Relaxed structures: IrCu

One point defect at a time was put into IrCu: Cu vacancy; Ir vacancy; H interstitial. The perfect cell has 36 atoms. Its lattice was held, and the atoms relaxed.

A neutral H interstitial in IrCu (P-6m2), 36-atom cell, relaxed in PBEsol (VASP):
{"group": "P3m1", "cell": {"a": 7.963, "c": 8.552}, "sites": [["Cu", "3d", 0.2214, 0.1107, 0.7494], ["Cu", "3d", 0.2229, 0.4459, 0.2493], ["Cu", "3d", 0.2233, 0.4465, 0.7513], ["Cu", "3d", 0.2306, 0.1153, 0.2472], ["Cu", "3d", 0.5551, 0.1101, 0.7499], ["Cu", "3d", 0.5557, 0.1114, 0.2497], ["H", "1a", 0, 0, 0.384], ["Ir", "3d", 0.1105, 0.5553, 0.5004], ["Ir", "3d", 0.111, 0.2219, 0.9996], ["Ir", "3d", 0.111, 0.5555, 0.0005], ["Ir", "3d", 0.1141, 0.2282, 0.5009], ["Ir", "3d", 0.445, 0.2225, 0.9982], ["Ir", "3d", 0.4456, 0.2228, 0.5004]]}
